Computed properties of TaV3Ge8 (Immm)

TaV3Ge8 was derived from MoGe2 (I4/mmm) by replacing 75% of the Mo by V in an ordered pattern, then replacing Mo by Ta.

Method
VASP relaxed the cell in r2SCAN, with PBE PAW potentials (V_sv, Ge_d, Ta_pv), a 500 eV cutoff, Gaussian smearing of 0.1 eV. A copy was also relaxed with PBEsol (GPAW) and the machine-learned potential PET-OMat-S.

Computing times, on virtual CPUs of a shared Intel Xeon server
Method | k-points | One run
r2SCAN (VASP) | 8×8×8 | not given
r2SCAN (GPAW) | 8×8×8 | 7.4 min on 8 CPUs
PBEsol (GPAW) | 8×8×8 | 2.7 min on 8 CPUs
PET-OMat-S | n/a | under 1 s on 1 CPU
One run is the wall time to compute the 12-atom cell from scratch, at fixed geometry with those k-points, plus any analysis of its bands, orbitals and charges, which differs between methods.

The density of states is a broadened average over interpolated bands, and can be 20% or more from the value at the Fermi level itself.

Properties
Method | Formation energy (eV/atom) | Volume per atom (Å³) | Bulk modulus (GPa) | Density of states within 0.4 eV of E_F (states/eV per atom)
r2SCAN | −0.087 | 14.93 | n/a | 0.40
PBEsol | −0.236 | 14.79 | n/a | 0.43
PET-OMat-S | −0.114 | 15.35 | 139 | n/a

It has no band gap in r2SCAN, and the states at the Fermi level are mainly V d.

Stability
At 0 K, PET-OMat-S finds no imaginary vibration in a supercell of 24 atoms.

Structure
The crystal is orthorhombic, Immm (No. 71), with a = 4.662 Å, b = 8.255 Å, c = 9.310 Å. Its sites are Ge 4h (0, 0.159, 1/2), 8l (0, 0.338, 0.245), 4g (0, 0.164, 0); V 4i (0, 0, 0.249), 2d (0, 1/2, 0); Ta 2b (1/2, 0, 0).